Relaxed structures: MgCu

One point defect at a time was put into MgCu: Cu vacancy (13-fold site); Mg-on-Cu antisite (13-fold site); Cu vacancy (14-fold site). The perfect cell has 24 atoms. Its lattice was held, and the atoms relaxed.

A neutral Cu vacancy (13-fold site) in MgCu (P4mm), 24-atom cell, relaxed in PBEsol (VASP):
{"group": "I4mm", "cell": {"a": 6.181, "c": 19.551}, "sites": [["Cu", "2a", 0, 0, 0.5206], ["Cu", "4b", 0, 0.5, 0.0179], ["Cu", "8c", 0.2283, 0.2283, 0.0757], ["Cu", "8c", 0.242, 0.242, 0.7387], ["Mg", "2a", 0, 0, 0.1642], ["Mg", "2a", 0, 0, 0.3191], ["Mg", "2a", 0, 0, 0.6538], ["Mg", "2a", 0, 0, 0.8213], ["Mg", "4b", 0, 0.5, 0.1574], ["Mg", "4b", 0, 0.5, 0.3198], ["Mg", "8c", 0.2477, 0.2477, 0.9388]]}

A neutral Mg-on-Cu antisite (13-fold site) in MgCu (P4mm), 24-atom cell, relaxed in PBEsol (VASP):
{"group": "I4mm", "cell": {"a": 6.181, "c": 19.551}, "sites": [["Cu", "2a", 0, 0, 0.5133], ["Cu", "4b", 0, 0.5, 0.0166], ["Cu", "8c", 0.2355, 0.2355, 0.58], ["Cu", "8c", 0.2473, 0.2473, 0.7404], ["Mg", "2a", 0, 0, 0.0215], ["Mg", "2a", 0, 0, 0.1638], ["Mg", "2a", 0, 0, 0.3175], ["Mg", "2a", 0, 0, 0.6635], ["Mg", "2a", 0, 0, 0.8222], ["Mg", "4b", 0, 0.5, 0.1589], ["Mg", "4b", 0, 0.5, 0.3183], ["Mg", "8c", 0.2422, 0.2422, 0.4323]]}

A neutral Cu vacancy (14-fold site) in MgCu (P4mm), 24-atom cell, relaxed in PBEsol (VASP):
{"group": "I4mm", "cell": {"a": 6.181, "c": 19.551}, "sites": [["Cu", "2a", 0, 0, 0.491], ["Cu", "2a", 0, 0, 0.8246], ["Cu", "2a", 0, 0, 0.9889], ["Cu", "4b", 0, 0.5, 0.3286], ["Cu", "4b", 0, 0.5, 0.4863], ["Cu", "8c", 0.2278, 0.2278, 0.2704], ["Mg", "2a", 0, 0, 0.1817], ["Mg", "2a", 0, 0, 0.691], ["Mg", "4b", 0, 0.5, 0.1893], ["Mg", "8c", 0.2477, 0.2477, 0.4073], ["Mg", "8c", 0.2495, 0.2495, 0.5688]]}
